Crystal record: Cu4TiTe3S (Cm)

Cu4TiTe3S was built from Cu4TiS4 (I-42m) by replacing 75% of the S by Te in an ordered pattern.

We optimised the atoms and lattice with plane-wave HSE06, keeping the symmetry. For comparison we relaxed it with r2SCAN, the machine-learned potential PET-OMAD-S and PBEsol.

Computing times, on virtual CPUs of a shared AMD EPYC server
Method | k-points | One run
HSE06 | 3×3×3 | 1.8 min on 1 CPU
PBEsol | 6×6×6 | 1.8 min on 1 CPU
r2SCAN | 6×6×6 | 2.4 min on 1 CPU
PET-OMAD-S | n/a | under 1 s on 1 CPU
One run is the wall time to compute the 9-atom cell from scratch, at fixed geometry with those k-points, plus any analysis of its bands, orbitals and charges, which differs between methods. Semilocal runs correct the energies, forces and stresses of HSE06 for a coarse k-mesh, and a single run's time leaves them out.

Spin-orbit coupling is left out of the properties listed below, though the crystal holds Te. The formation energy's elemental references include the S8 molecule. The HSE06 k-mesh is coarse, which can put its gap about 0.05 eV off.

The crystal is monoclinic (Cm). Its primitive cell in POSCAR format:
Cu4TiTe3S
1.0
-2.8981 3.0221 5.9036
3.0221 -2.8981 5.9036
2.8455 2.8455 -5.8402
Te S Ti Cu
3 1 1 4
Direct
0.8738 0.3814 0.003
0.6206 0.6206 0.4979
0.3814 0.8738 0.003
0.1253 0.1253 0.4806
0.0057 0.0057 0.0149
0.0125 0.4882 0.5194
0.4882 0.0125 0.5194
0.2026 0.2026 0.9099
0.7899 0.7899 0.0521

Property | HSE06 | r2SCAN | PET-OMAD-S | PBEsol
Band gap (eV) | 1.57 | 1.05 | n/a | 0.86
Formation energy (eV/atom) | −0.511 | −0.436 | −0.332 | −0.343
Volume per atom (Å³) | 22.58 | 21.99 | 21.31 | 21.20
Bulk modulus (GPa) | n/a | n/a | 65 | 68
Harmonic-mean electron mass (m_e) | n/a | 0.739 | n/a | 0.719
Harmonic-mean hole mass (m_e) | n/a | 0.66 | n/a | 0.60

In HSE06 the gap is indirect.

At 0 K, HSE06 finds no imaginary vibration at the zone centre. Its HSE06 energy of mixing from Cu4TiS4 and Cu4TiTe4 in the I-42m structure is +14 meV/atom.